Trigonal MgGaAl14 from first principles

This crystal was derived from InAl7 (R-3m; itself made from Al by substitution) by replacing In by Mg, then replacing 50% of the Mg by Ga in an ordered pattern. Its cell repeats the parent's along one axis only, so it is a superlattice, whose gap and energy can be far from those of a well-mixed alloy.

We optimised the atoms and lattice with plane-wave LDA, keeping the symmetry. For comparison we relaxed it with the machine-learned potential SevenNet-0.

Computing times, on virtual CPUs of a shared Intel Xeon (Granite Rapids) server
Method | k-points | One run
LDA | 5×5×5 | 55 s on 1 CPU
SevenNet-0 | n/a | under 1 s on 1 CPU
One run is the wall time to compute the 16-atom cell from scratch, at fixed geometry with those k-points, plus any analysis of its bands, orbitals and charges, which differs between methods.

The density of states is a broadened average over interpolated bands, and can be 20% or more from the value at the Fermi level itself.

{"space_group": "R-3m (No. 166, hexagonal axes)", "abc_angstrom": [2.762, 2.762, 118.919], "angles": [90, 90, 120], "sites": [["Al", "6c", 0, 0, 0.4372], ["Al", "6c", 0, 0, 0.0626], ["Al", "6c", 0, 0, 0.1247], ["Al", "6c", 0, 0, 0.3752], ["Al", "6c", 0, 0, 0.3121], ["Al", "6c", 0, 0, 0.1878], ["Al", "6c", 0, 0, 0.2502], ["Ga", "3a", 0, 0, 0], ["Mg", "3b", 0, 0, 0.5]]}

At 0 K, LDA finds no imaginary vibration at the zone centre.

Property | LDA | SevenNet-0
Formation energy (eV/atom) | −0.013 | 0.012
Volume per atom (Å³) | 16.37 | 16.96
Bulk modulus (GPa) | n/a | 71
Density of states within 0.4 eV of E_F (states/eV per atom) | 0.37 | n/a

It has no band gap in LDA, and the states at the Fermi level are mainly Al p and Al s. With 7×7×7 k-points in place of 5×5×5, LDA gives a formation energy of 0.036 eV/atom.